Relaxed structures: PbSi2C3

One point defect at a time was put into PbSi2C3: C vacancy (next to 4 Si); C-on-Si antisite (site 2 of 2); Si-on-Pb antisite. The perfect cell has 36 atoms. Its lattice was held, and the atoms relaxed.

A neutral C-on-Si antisite (site 2 of 2) in PbSi2C3 (P63mc), 36-atom cell, relaxed in PBEsol (VASP):
{"group": "P31m", "cell": {"a": 5.673, "c": 16.384}, "sites": [["C", "1a", 0, 0, 0.4107], ["C", "1a", 0, 0, 0.5043], ["C", "1a", 0, 0, 0.8928], ["C", "2b", "1/3", "2/3", 0.3922], ["C", "2b", "1/3", "2/3", 0.8935], ["C", "3c", 0, 0.3338, 0.0437], ["C", "3c", 0, 0.3362, 0.6889], ["C", "3c", 0, 0.6682, 0.1938], ["C", "3c", 0, 0.7011, 0.5388], ["Pb", "3c", 0, 0.3346, 0.8303], ["Pb", "3c", 0, 0.6773, 0.3354], ["Si", "1a", 0, 0, 0.0058], ["Si", "2b", "1/3", "2/3", 0.006], ["Si", "2b", "1/3", "2/3", 0.5035], ["Si", "3c", 0, 0.333, 0.1594], ["Si", "3c", 0, 0.6738, 0.6544]]}

A neutral Si-on-Pb antisite in PbSi2C3 (P63mc), 36-atom cell, relaxed in PBEsol (VASP):
{"group": "P31m", "cell": {"a": 5.673, "c": 16.384}, "sites": [["C", "1a", 0, 0, 0.041], ["C", "1a", 0, 0, 0.7114], ["C", "2b", "1/3", "2/3", 0.0363], ["C", "2b", "1/3", "2/3", 0.6935], ["C", "3c", 0, 0.3298, 0.5468], ["C", "3c", 0, 0.3339, 0.1893], ["C", "3c", 0, 0.6662, 0.3954], ["C", "3c", 0, 0.7047, 0.8852], ["Pb", "2b", "1/3", "2/3", 0.8311], ["Pb", "3c", 0, 0.3335, 0.3321], ["Si", "1a", 0, 0, 0.1561], ["Si", "1a", 0, 0, 0.8378], ["Si", "2b", "1/3", "2/3", 0.1539], ["Si", "3c", 0, 0.3299, 0.6634], ["Si", "3c", 0, 0.6666, 0.5089], ["Si", "3c", 0, 0.6739, 0.9998]]}
